Relaxed structures: BaSr3Zr4O12

In BaSr3Zr4O12, one Zr atom in 8 (site 1 of 2) was replaced by Nb, Sn or La. All runs used one cell of 40 atoms, in which the atoms and the lattice relaxed.

BaSr3Zr4O12 (Pm), relaxed in r2SCAN:
{"group": "Pm", "cell": {"a": 5.844, "b": 8.26, "c": 5.862, "beta": 90.17}, "sites": [["Ba", "1a", 0.9995, 0, 0.9987], ["O", "1a", 0.0717, 0, 0.4902], ["O", "1a", 0.456, 0, 0.9635], ["O", "1b", 0.5765, 0.5, 0.0148], ["O", "1b", 0.9357, 0.5, 0.4915], ["O", "2c", 0.2233, 0.2862, 0.2074], ["O", "2c", 0.2786, 0.2908, 0.7122], ["O", "2c", 0.7192, 0.2126, 0.2717], ["O", "2c", 0.7772, 0.2295, 0.7616], ["Sr", "1a", 0.51, 0, 0.5128], ["Sr", "1b", 0.0092, 0.5, 0.9589], ["Sr", "1b", 0.5016, 0.5, 0.4663], ["Zr", "2c", 0.0034, 0.2524, 0.4847], ["Zr", "2c", 0.5045, 0.2531, 0.9885]]}

BaSr3Zr4O12 (Pm), relaxed in PBEsol:
{"group": "Pm", "cell": {"a": 5.808, "b": 8.21, "c": 5.833, "beta": 90.17}, "sites": [["Ba", "1a", 0.9989, 0, 0.0007], ["O", "1a", 0.0758, 0, 0.4887], ["O", "1a", 0.4522, 0, 0.9629], ["O", "1b", 0.581, 0.5, 0.0163], ["O", "1b", 0.9317, 0.5, 0.4957], ["O", "2c", 0.2213, 0.289, 0.2054], ["O", "2c", 0.2802, 0.2925, 0.7105], ["O", "2c", 0.7177, 0.2105, 0.2733], ["O", "2c", 0.7787, 0.2265, 0.7631], ["Sr", "1a", 0.5112, 0, 0.516], ["Sr", "1b", 0.01, 0.5, 0.9547], ["Sr", "1b", 0.5003, 0.5, 0.4635], ["Zr", "2c", 0.0034, 0.2522, 0.4843], ["Zr", "2c", 0.5044, 0.253, 0.9885]]}

BaSr3Zr4O12 (Pm), relaxed in B3LYP:
{"group": "Pm", "cell": {"a": 5.875, "b": 8.314, "c": 5.901, "beta": 90.1}, "sites": [["Ba", "1a", 0.9996, 0, 0.9993], ["O", "1a", 0.0706, 0, 0.4891], ["O", "1a", 0.4564, 0, 0.9636], ["O", "1b", 0.5748, 0.5, 0.0142], ["O", "1b", 0.9367, 0.5, 0.4929], ["O", "2c", 0.2232, 0.2854, 0.2076], ["O", "2c", 0.279, 0.2901, 0.7119], ["O", "2c", 0.7195, 0.2138, 0.2715], ["O", "2c", 0.7776, 0.2293, 0.7621], ["Sr", "1a", 0.5097, 0, 0.5125], ["Sr", "1b", 0.0093, 0.5, 0.9589], ["Sr", "1b", 0.5015, 0.5, 0.4654], ["Zr", "2c", 0.0032, 0.2525, 0.4851], ["Zr", "2c", 0.5046, 0.253, 0.9882]]}

BaSr3Zr4O12 (Pm), relaxed in HSE06:
{"group": "Pm", "cell": {"a": 5.828, "b": 8.24, "c": 5.848, "beta": 90.14}, "sites": [["Ba", "1a", 0.9993, 0, 0.9987], ["O", "1a", 0.0706, 0, 0.4896], ["O", "1a", 0.456, 0, 0.964], ["O", "1b", 0.575, 0.5, 0.0137], ["O", "1b", 0.9367, 0.5, 0.492], ["O", "2c", 0.2239, 0.2854, 0.2081], ["O", "2c", 0.2784, 0.29, 0.7125], ["O", "2c", 0.7202, 0.2134, 0.2708], ["O", "2c", 0.777, 0.2292, 0.7614], ["Sr", "1a", 0.51, 0, 0.5121], ["Sr", "1b", 0.0091, 0.5, 0.9597], ["Sr", "1b", 0.5017, 0.5, 0.4666], ["Zr", "2c", 0.0033, 0.2523, 0.485], ["Zr", "2c", 0.5044, 0.2529, 0.9884]]}

Nb substituting for Zr (site 1 of 2) in BaSr3Zr4O12 (Pm), 1 in 8, relaxed in r2SCAN:
40
Lattice="-5.8113 -0.002 -5.82 5.8482 -0.0022 -5.8545 5.8298 -8.255 -0.0202" pbc="T T T"
O 1.305 -2.306 -10.5
O 4.239 -6.451 -10.195
Sr 2.956 -4.128 -8.956
Zr 5.878 -6.174 -8.858
O 6.251 -8.245 -8.823
O 5.503 -4.142 -8.839
Zr 0.045 -2.082 -8.848
Sr 2.969 -8.216 -8.731
Sr 2.994 -0.011 -8.698
O 1.686 -2.368 -7.552
O 7.486 -5.901 -7.469
O 1.616 -5.84 -7.497
O 4.522 -6.356 -7.284
O -1.229 -1.978 -7.18
O 4.591 -1.932 -7.207
O 8.564 -8.211 -6.076
Sr 5.923 -4.128 -6.053
O -3.143 -0.007 -6.073
Sr 0.039 -4.131 -6.046
Ba 5.866 -8.253 -5.866
Zr 2.959 -6.165 -5.915
Nb 8.789 -6.17 -5.938
Zr -2.874 -2.086 -5.904
Zr 2.968 -2.088 -5.909
O -2.556 -4.178 -5.742
O 3.377 -4.124 -5.742
O 1.292 -2.328 -4.659
O 7.223 -6.005 -4.629
O 1.349 -5.905 -4.595
O 4.229 -6.52 -4.29
O -1.652 -1.798 -4.224
O 4.17 -1.732 -4.227
Sr 2.954 -4.139 -3.109
O 5.503 -4.123 -3.091
Zr 5.855 -6.172 -3.026
Zr 0.035 -2.087 -3
O 0.393 -0.012 -2.933
O 1.662 -2.422 -1.717
O 4.471 -6.286 -1.415
Ba 5.816 -8.237 -0.038

Nb substituting for Zr (site 1 of 2) in BaSr3Zr4O12 (Pm), 1 in 8, relaxed in PBEsol:
40
Lattice="-5.7794 -0.002 -5.7944 5.8073 -0.0009 -5.82 5.7926 -8.2065 -0.0149" pbc="T T T"
O 1.275 -2.327 -10.46
O 4.194 -6.417 -10.125
Sr 2.926 -4.103 -8.928
O 6.228 -8.2 -8.793
Zr 5.836 -6.137 -8.808
Zr 0.039 -2.066 -8.804
Sr 2.953 -8.168 -8.656
O 5.439 -4.113 -8.742
Sr 2.972 -0.01 -8.628
O 1.616 -5.802 -7.474
O 1.681 -2.36 -7.523
O 7.443 -5.866 -7.44
O 4.498 -6.352 -7.23
O 4.566 -1.883 -7.154
O -1.214 -1.933 -7.131
Sr 0.041 -4.104 -6.05
Sr 5.881 -4.1 -6.053
O 8.485 -8.159 -6.026
O -3.153 -0.007 -6.036
Zr 2.934 -6.128 -5.88
Nb 8.73 -6.135 -5.898
Zr -2.861 -2.072 -5.875
Zr 2.945 -2.075 -5.874
Ba 5.821 -8.206 -5.818
O -2.521 -4.156 -5.728
O 3.378 -4.099 -5.711
O 1.263 -2.343 -4.65
O 7.163 -5.944 -4.62
O 1.32 -5.834 -4.587
O 4.186 -6.492 -4.251
O -1.659 -1.778 -4.191
O 4.129 -1.715 -4.189
Sr 2.923 -4.113 -3.108
Zr 5.815 -6.139 -3.006
O 5.444 -4.103 -3.028
Zr 0.031 -2.073 -2.987
O 0.412 -0.007 -2.935
O 1.664 -2.408 -1.721
O 4.451 -6.278 -1.388
Ba 5.779 -8.19 -0.016

Sn substituting for Zr (site 1 of 2) in BaSr3Zr4O12 (Pm), 1 in 8, relaxed in r2SCAN:
40
Lattice="-5.8264 -0.0009 -5.8412 5.8443 0.0005 -5.857 5.8344 -8.2444 -0.0082" pbc="T T T"
O 1.307 -2.345 -10.5
O 4.231 -6.459 -10.153
Sr 2.941 -4.136 -8.986
Zr 5.869 -6.162 -8.868
Zr 0.036 -2.079 -8.864
O 6.256 -8.242 -8.845
O 5.483 -4.123 -8.816
Sr 2.978 -8.225 -8.728
Sr 8.823 -8.236 -8.703
O 7.461 -5.872 -7.511
O 1.608 -5.838 -7.509
O 1.653 -2.383 -7.545
O 4.516 -6.363 -7.28
O -1.269 -1.923 -7.224
O 4.557 -1.889 -7.237
O 8.521 -8.224 -6.057
Sr 0.043 -4.128 -6.075
Sr 5.919 -4.124 -6.081
O -3.167 -0.005 -6.066
Ba 5.85 -8.238 -5.872
Zr 2.952 -6.156 -5.92
Sn 8.784 -6.166 -5.929
Zr -2.886 -2.086 -5.917
Zr 2.958 -2.087 -5.916
O -2.509 -4.146 -5.783
O 3.382 -4.116 -5.765
O 1.334 -5.877 -4.612
O 7.188 -5.919 -4.622
O 1.298 -2.352 -4.65
O 4.226 -6.501 -4.291
O -1.643 -1.774 -4.252
O 4.191 -1.75 -4.249
Sr 2.941 -4.13 -3.098
Zr 5.856 -6.165 -3.019
O 5.48 -4.124 -3.021
Zr 0.024 -2.081 -3.011
O 0.413 0 -2.971
O 1.639 -2.392 -1.7
O 4.501 -6.339 -1.422
Ba 5.821 -8.232 -0.018

Sn substituting for Zr (site 1 of 2) in BaSr3Zr4O12 (Pm), 1 in 8, relaxed in PBEsol:
40
Lattice="-5.7923 -0.0001 -5.8171 5.8085 0.0007 -5.8312 5.7998 -8.1992 -0.0066" pbc="T T T"
O 1.288 -2.356 -10.464
O 4.19 -6.445 -10.084
Sr 2.916 -4.112 -8.961
O 6.244 -8.197 -8.817
Zr 5.833 -6.129 -8.831
O 5.425 -4.099 -8.75
Zr 0.035 -2.065 -8.828
Sr 2.969 -8.188 -8.66
Sr 8.776 -8.191 -8.649
O 1.615 -5.793 -7.492
O 7.429 -5.821 -7.501
O 1.648 -2.388 -7.519
O 4.503 -6.353 -7.231
O -1.258 -1.874 -7.188
O 4.537 -1.857 -7.199
Sr 0.056 -4.102 -6.08
Sr 5.881 -4.097 -6.083
O 8.443 -8.188 -6.036
O -3.173 -0.003 -6.039
Zr 2.933 -6.122 -5.894
Sn 8.731 -6.131 -5.901
Zr -2.869 -2.074 -5.891
Zr 2.939 -2.074 -5.891
Ba 5.808 -8.192 -5.831
Ba 11.594 -8.191 -5.834
O -2.458 -4.115 -5.749
O 3.384 -4.093 -5.732
O 7.119 -5.853 -4.617
O 1.307 -5.82 -4.611
O 1.281 -2.366 -4.639
O 4.185 -6.48 -4.258
O -1.641 -1.743 -4.226
O 4.159 -1.728 -4.224
Sr 2.913 -4.101 -3.11
Zr 5.82 -6.132 -3.007
O 5.42 -4.1 -2.97
Zr 0.024 -2.068 -3.001
O 0.437 0 -2.971
O 1.637 -2.389 -1.7
O 4.496 -6.337 -1.402

Sn substituting for Zr (site 1 of 2) in BaSr3Zr4O12 (Pm), 1 in 8, relaxed in B3LYP:
40
Lattice="-5.8607 0.0006 -5.8859 5.8709 0.0018 -5.894 5.8649 -8.2998 -0.0024" pbc="T T T"
O 1.308 -2.359 -10.568
O 4.237 -6.501 -10.206
Sr 2.949 -4.162 -9.055
O 6.278 -8.295 -8.905
Zr 5.892 -6.201 -8.924
O 5.51 -4.149 -8.87
Zr 0.029 -2.092 -8.923
Sr 2.987 -8.285 -8.78
Sr 8.862 -8.288 -8.753
O 1.624 -5.887 -7.569
O 7.505 -5.908 -7.57
O 1.656 -2.392 -7.595
O 4.548 -6.401 -7.313
O -1.283 -1.925 -7.276
O 4.577 -1.9 -7.284
O 8.559 -8.279 -6.098
Sr 0.044 -4.153 -6.121
Sr 5.943 -4.151 -6.125
O -3.185 -0.004 -6.108
Zr 2.964 -6.198 -5.96
Sn 8.826 -6.204 -5.963
Zr -2.904 -2.099 -5.96
Zr 2.969 -2.101 -5.957
Ba 5.877 -8.293 -5.902
Ba 11.722 -8.288 -5.901
O -2.52 -4.169 -5.82
O 3.382 -4.143 -5.805
O 7.208 -5.95 -4.657
O 1.304 -2.361 -4.677
O 1.328 -5.926 -4.65
O 4.239 -6.53 -4.31
O -1.651 -1.79 -4.285
O 4.215 -1.77 -4.281
Sr 2.952 -4.155 -3.127
Zr 5.884 -6.204 -3.033
O 5.509 -4.151 -3.013
Zr 0.02 -2.095 -3.031
O 0.409 0.001 -3.003
O 1.646 -2.403 -1.709
O 4.538 -6.388 -1.416

Sn substituting for Zr (site 1 of 2) in BaSr3Zr4O12 (Pm), 1 in 8, relaxed in HSE06:
40
Lattice="-5.811 -0.0002 -5.8298 5.8254 0.001 -5.8421 5.8173 -8.225 -0.0056" pbc="T T T"
O 1.304 -2.336 -10.471
O 4.217 -6.441 -10.128
Sr 2.93 -4.126 -8.965
O 6.229 -8.222 -8.825
Zr 5.849 -6.147 -8.845
O 5.469 -4.113 -8.793
Zr 0.033 -2.073 -8.842
Sr 2.968 -8.208 -8.708
Sr 8.795 -8.215 -8.681
O 7.438 -5.862 -7.493
O 1.604 -5.832 -7.493
O 1.644 -2.37 -7.525
O 4.503 -6.349 -7.259
O -1.271 -1.911 -7.211
O 4.54 -1.88 -7.221
Sr 0.042 -4.117 -6.059
Sr 5.898 -4.115 -6.063
O 8.493 -8.205 -6.039
O -3.16 -0.004 -6.049
Ba 5.831 -8.218 -5.855
Sn 8.756 -6.151 -5.913
Zr 2.941 -6.143 -5.906
Zr -2.88 -2.08 -5.904
Zr 2.947 -2.08 -5.902
O -2.506 -4.134 -5.773
O 3.36 -4.106 -5.757
O 1.329 -5.87 -4.6
O 7.164 -5.905 -4.609
O 1.297 -2.339 -4.635
O 4.215 -6.477 -4.281
O -1.634 -1.774 -4.248
O 4.185 -1.751 -4.245
Sr 2.931 -4.12 -3.09
Zr 5.838 -6.151 -3.009
O 5.467 -4.114 -3
Zr 0.022 -2.075 -3.003
O 0.405 0.001 -2.97
O 1.632 -2.381 -1.693
O 4.49 -6.328 -1.415
Ba 5.802 -8.213 -0.015

La substituting for Zr (site 1 of 2) in BaSr3Zr4O12 (Pm), 1 in 8, spin-polarized, relaxed in r2SCAN:
40
Lattice="-5.8827 0.0044 -5.92 5.8896 -0.0095 -5.9248 5.896 -8.3757 -0.006" pbc="T T T"
Ba 0.041 -0.071 -11.829
O 1.344 -2.365 -10.585
O 4.211 -6.727 -10.012
Sr 2.955 -4.179 -9.057
Zr 5.912 -6.272 -8.983
O 5.511 -4.185 -8.997
Zr 0.017 -2.127 -8.962
Sr 2.964 -0.051 -8.884
O 0.429 -0.02 -8.914
Sr -2.89 -0.112 -8.713
O 7.53 -5.81 -7.816
O 1.743 -5.994 -7.689
O 1.613 -2.524 -7.633
O 4.592 -2.006 -7.358
O -1.341 -1.837 -7.376
O 4.684 -6.399 -7.231
O 2.608 -0.176 -6.309
Sr 0.144 -4.209 -6.185
Sr 5.854 -4.136 -6.238
O 2.731 -8.363 -6.114
Zr 2.982 -6.274 -5.998
La 8.844 -6.258 -5.979
Zr -2.903 -2.128 -5.972
Zr 2.958 -2.14 -6.026
O 3.335 -4.223 -5.855
Ba -0.042 -0.025 -5.924
O -2.301 -4.012 -5.72
O 1.262 -6.051 -4.764
O 7.02 -5.735 -4.67
O 1.348 -2.413 -4.675
O 4.261 -1.846 -4.36
O -1.611 -1.688 -4.32
O 4.182 -6.57 -4.243
Sr 2.94 -4.134 -3.268
O 6.344 -8.371 -3.095
Zr 0.016 -2.118 -3.08
Zr 5.901 -6.277 -3.048
O 5.466 -4.18 -2.921
O 1.637 -2.39 -1.689
O 4.838 -6.475 -1.335

La substituting for Zr (site 1 of 2) in BaSr3Zr4O12 (Pm), 1 in 8, spin-polarized, relaxed in PBEsol (doubtful):
40
Lattice="-5.8427 0.007 -5.8926 5.8485 -0.0139 -5.8963 5.8604 -8.3168 -0.0067" pbc="T T T"
Ba 0.043 -0.072 -11.752
O 1.317 -2.376 -10.552
O 4.194 -6.703 -9.982
Sr 2.932 -4.149 -9.021
Zr 5.879 -6.234 -8.941
O 5.454 -4.156 -8.926
Zr 0.02 -2.118 -8.917
O 0.453 -0.022 -8.881
Sr 2.974 -0.034 -8.806
Sr -2.859 -0.106 -8.66
O 7.477 -5.748 -7.766
O 1.715 -5.93 -7.645
O 1.616 -2.516 -7.604
O 4.572 -1.957 -7.311
O -1.325 -1.802 -7.329
O 4.644 -6.381 -7.211
O 2.551 -0.17 -6.272
Sr 0.153 -4.174 -6.172
Sr 5.827 -4.113 -6.235
O 2.695 -8.306 -6.087
Zr 2.964 -6.229 -5.973
Zr 2.943 -2.124 -5.993
La 8.783 -6.219 -5.945
Zr -2.884 -2.111 -5.941
Ba -0.053 -0.022 -5.885
O 3.343 -4.189 -5.832
O -2.26 -3.991 -5.685
O 1.257 -5.981 -4.742
O 1.329 -2.427 -4.667
O 6.987 -5.675 -4.649
O 4.221 -1.821 -4.324
O -1.612 -1.665 -4.29
O 4.167 -6.532 -4.245
Sr 2.918 -4.106 -3.26
O 6.337 -8.315 -3.111
Zr 0.023 -2.093 -3.065
Zr 5.869 -6.227 -3.038
O 5.405 -4.155 -2.867
O 1.637 -2.381 -1.692
O 4.752 -6.523 -1.375

La substituting for Zr (site 1 of 2) in BaSr3Zr4O12 (Pm), 1 in 8, spin-polarized, relaxed in B3LYP:
40
Lattice="-5.9196 -0.0018 -5.9666 5.9182 -0.0128 -5.9632 5.9266 -8.4348 -0.0086" pbc="T T T"
Ba 0.042 -0.09 -11.908
O 1.346 -2.38 -10.658
O 4.227 -6.768 -10.084
Sr 2.968 -4.201 -9.123
Zr 5.939 -6.322 -9.045
O 5.54 -4.221 -9.042
Zr 0.008 -2.152 -9.024
O 0.422 -0.025 -8.991
Sr 2.972 -0.061 -8.949
Sr -2.915 -0.123 -8.777
O 7.578 -5.876 -7.888
O 1.744 -6.034 -7.75
O 1.617 -2.546 -7.688
O 4.614 -2.026 -7.403
O -1.349 -1.852 -7.43
O 4.707 -6.448 -7.285
Sr 5.873 -4.166 -6.281
O 2.619 -0.188 -6.337
O 2.74 -8.419 -6.167
Sr 0.136 -4.236 -6.232
Zr 2.966 -2.157 -6.07
Zr 2.991 -6.32 -6.046
La 8.892 -6.306 -6.025
Zr -2.918 -2.146 -6.018
Ba -0.05 -0.032 -5.959
O 3.344 -4.259 -5.894
O -2.337 -4.041 -5.774
O 1.257 -6.096 -4.806
O 7.044 -5.811 -4.719
O 1.347 -2.435 -4.707
O 4.282 -1.873 -4.387
O 4.201 -6.615 -4.277
O -1.621 -1.71 -4.346
Sr 2.957 -4.161 -3.3
O 6.375 -8.43 -3.123
Zr 5.93 -6.32 -3.069
Zr 0.014 -2.135 -3.099
O 5.502 -4.216 -2.942
O 1.648 -2.4 -1.7
O 4.859 -6.54 -1.356

La substituting for Zr (site 1 of 2) in BaSr3Zr4O12 (Pm), 1 in 8, spin-polarized, relaxed in HSE06:
40
Lattice="-5.8667 0.0005 -5.9074 5.8696 -0.0106 -5.9083 5.8759 -8.3569 -0.0076" pbc="T T T"
Ba 0.05 -0.089 -11.794
O 1.342 -2.359 -10.552
O 4.199 -6.707 -10
Zr 5.892 -6.263 -8.958
Sr 2.956 -4.152 -9.021
O 5.503 -4.179 -8.959
Zr 0.014 -2.131 -8.935
O 0.419 -0.022 -8.901
Sr 2.958 -0.048 -8.858
Sr -2.882 -0.117 -8.69
O 7.52 -5.819 -7.809
O 1.725 -5.979 -7.678
O 1.601 -2.517 -7.608
O -1.34 -1.832 -7.359
O 4.569 -2.001 -7.34
O 4.663 -6.388 -7.223
O 2.589 -0.178 -6.275
Sr 0.142 -4.188 -6.164
Sr 5.821 -4.12 -6.219
O 2.718 -8.342 -6.101
Zr 2.967 -6.262 -5.986
La 8.816 -6.245 -5.966
Zr -2.888 -2.126 -5.956
Zr 2.942 -2.129 -6.009
Ba -0.051 -0.026 -5.904
O 3.312 -4.215 -5.849
O -2.306 -4.007 -5.71
O 1.25 -6.042 -4.759
O 6.985 -5.767 -4.685
O 1.344 -2.41 -4.657
O 4.252 -1.857 -4.351
O -1.603 -1.688 -4.307
O 4.169 -6.546 -4.245
Sr 2.934 -4.118 -3.265
O 6.322 -8.353 -3.092
Zr 0.018 -2.106 -3.068
Zr 5.883 -6.255 -3.038
O 5.455 -4.179 -2.911
O 1.628 -2.375 -1.678
O 4.796 -6.507 -1.355
